Relaxed structures: WMo3Te8

One point defect at a time was put into WMo3Te8: Mo vacancy (site 2 of 3); Mo interstitial. The perfect cell has 24 atoms. Its lattice was held, and the atoms relaxed.

WMo3Te8 (Pmm2), relaxed in LDA (SIESTA):
{"group": "Pmm2", "cell": {"a": 3.503, "b": 13.797, "c": 6.071}, "sites": [["Mo", "1b", 0, 0.5, 0.6667], ["Mo", "1c", 0.5, 0, 0.8324], ["Mo", "1d", 0.5, 0.5, 0.1667], ["Te", "2g", 0, 0.1319, 0.6671], ["Te", "2g", 0, 0.3685, 0.3334], ["Te", "2h", 0.5, 0.1316, 0.166], ["Te", "2h", 0.5, 0.3685, 0.8334], ["W", "1a", 0, 0, 0.3342]]}

A neutral Mo vacancy (site 2 of 3) in WMo3Te8 (Pmm2), 24-atom cell, relaxed in rev-vdW-DF2 (VASP):
{"group": "Amm2", "cell": {"a": 14.073, "b": 7.069, "c": 12.248}, "sites": [["Mo", "2a", 0, 0, 0.5763], ["Mo", "2b", 0.5, 0, 0.4168], ["Mo", "2b", 0.5, 0, 0.9166], ["Mo", "4e", 0.5, 0.2497, 0.1667], ["Te", "4c", 0.1246, 0, 0.917], ["Te", "4c", 0.1354, 0, 0.4188], ["Te", "4c", 0.3708, 0, 0.0832], ["Te", "4c", 0.3709, 0, 0.5836], ["Te", "8f", 0.1246, 0.2415, 0.165], ["Te", "8f", 0.3709, 0.25, 0.8333], ["W", "4d", 0, 0.2342, 0.3374]]}

A neutral Mo interstitial in WMo3Te8 (Pmm2), 24-atom cell, relaxed in rev-vdW-DF2 (VASP):
25
Lattice="-7.0694 0 0 3.5347 0 6.1239 0 14.0729 0" pbc="T T T"
Mo -5.232 0 0.119
Te -3.463 5.239 1.054
Te 0.069 5.239 1.054
Te -3.463 8.834 1.054
Te 0.069 8.834 1.054
Mo -3.163 0 1.439
Mo -0.231 0 1.44
Te -5.231 1.999 1.997
Te -5.231 12.074 1.997
Te -1.697 2.168 2.118
Mo -5.231 7.036 2.09
Mo -1.697 7.036 2.099
Te -1.697 11.905 2.118
W -1.699 0 3.752
W 1.84 0 3.763
Te -1.696 5.221 4.142
Te 1.838 5.209 4.119
Te -1.696 8.852 4.142
Te 1.838 8.864 4.119
Te -3.562 1.716 5.145
Te 0.169 1.715 5.144
Mo -3.473 7.036 5.131
Mo 0.08 7.036 5.132
Te -3.562 12.357 5.145
Te 0.169 12.358 5.144

A neutral Mo interstitial in WMo3Te8 (Pmm2), 24-atom cell, relaxed in LDA (SIESTA):
25
Lattice="-7.0069 0 0 3.5034 0 6.0706 0 13.7968 0" pbc="T T T"
Mo -5.185 0 0.116
Te -3.432 5.108 1.043
Te 0.069 5.108 1.043
Te -3.432 8.689 1.043
Te 0.069 8.689 1.043
Mo -3.135 0 1.43
Mo -0.229 0 1.429
Te -5.186 1.996 1.982
Te -5.186 11.801 1.982
Te -1.682 2.161 2.098
Mo -5.185 6.898 2.076
Mo -1.681 6.898 2.086
Te -1.682 11.636 2.098
W -1.679 0 3.718
W 1.82 0 3.728
Te -1.682 5.083 4.109
Te 1.822 5.069 4.083
Te -1.682 8.713 4.109
Te 1.822 8.728 4.083
Te -3.533 1.712 5.1
Te 0.17 1.713 5.101
Mo -3.444 6.898 5.082
Mo 0.081 6.898 5.082
Te -3.533 12.084 5.1
Te 0.17 12.083 5.101
